Crystal record: Pt4Pd5Zn (Pmmm)

The starting structure is a calculated one from the Alexandria database (agm006111746).

How was it computed?
The geometry is from r2SCAN (our DFT code, 500 eV cutoff) under symmetry constraints. Single-point runs followed with the hybrid HSE06 (our DFT code). Values from PBEsol (our DFT code) and the machine-learned potential PET-MAD-S 1.6 follow a separate relaxation.

Computing times, on virtual CPUs of a shared Intel Xeon server
Method | k-points | One run
r2SCAN (our DFT code) | 11×8×2 | 2.2 min on 1 CPU
r2SCAN (VASP) | 11×8×2 | not given
PBEsol (our DFT code) | 11×8×2 | 90 s on 1 CPU
HSE06 (our DFT code) | 10×8×2 | 1.7 min on 6 CPUs
HISS (our DFT code) | 10×8×2 | 2.1 min on 6 CPUs
PET-MAD-S 1.6 | n/a | under 1 s on 1 CPU
One run is the wall time to compute the 10-atom cell from scratch, at fixed geometry with those k-points, plus any analysis of its bands, orbitals and charges, which differs between methods.

HSE06 tends to make a metal's bands too wide and its moments too large, so a GGA is often nearer to measurement. The density of states is a broadened average over interpolated bands, and can be 20% or more from the value at the Fermi level itself.

Where are the atoms?
The crystal is orthorhombic (Pmmm). Its primitive cell in fractional coordinates:
a, b, c = 2.777, 3.854, 13.909 Å; α, β, γ = 90°, 90°, 90°
Zn 0.5 0.5 0.5
Pd 0 0 0
Pd 0 0 0.2022
Pd 0 0 0.7978
Pd 0 0 0.4039
Pd 0 0 0.5961
Pt 0.5 0.5 0.1005
Pt 0.5 0.5 0.8995
Pt 0.5 0.5 0.3028
Pt 0.5 0.5 0.6972

What does the calculation predict?
Property | Method and value
Formation energy (eV/atom) | r2SCAN gives −0.143, PBEsol gives −0.133, PET-MAD-S 1.6 gives −0.162
Volume per atom (Å³) | r2SCAN gives 14.89, PBEsol gives 14.59, PET-MAD-S 1.6 gives 14.93
Bulk modulus (GPa) | PBEsol gives 229, PET-MAD-S 1.6 gives 186
Density of states at E_F (states/eV per atom) | r2SCAN gives 1.35, HSE06 gives 0.95, PBEsol gives 1.44
Shear modulus (GPa) | PBEsol gives 61, PET-MAD-S 1.6 gives 39
Debye temperature from elasticity (K) | PBEsol gives 271, PET-MAD-S 1.6 gives 220

It has no band gap in r2SCAN, and the states at the Fermi level are mainly Pt d and Pd d. It has none in HSE06 or HISS either.

What is known of its stability?
At 0 K, PBEsol finds no imaginary vibration at the zone centre.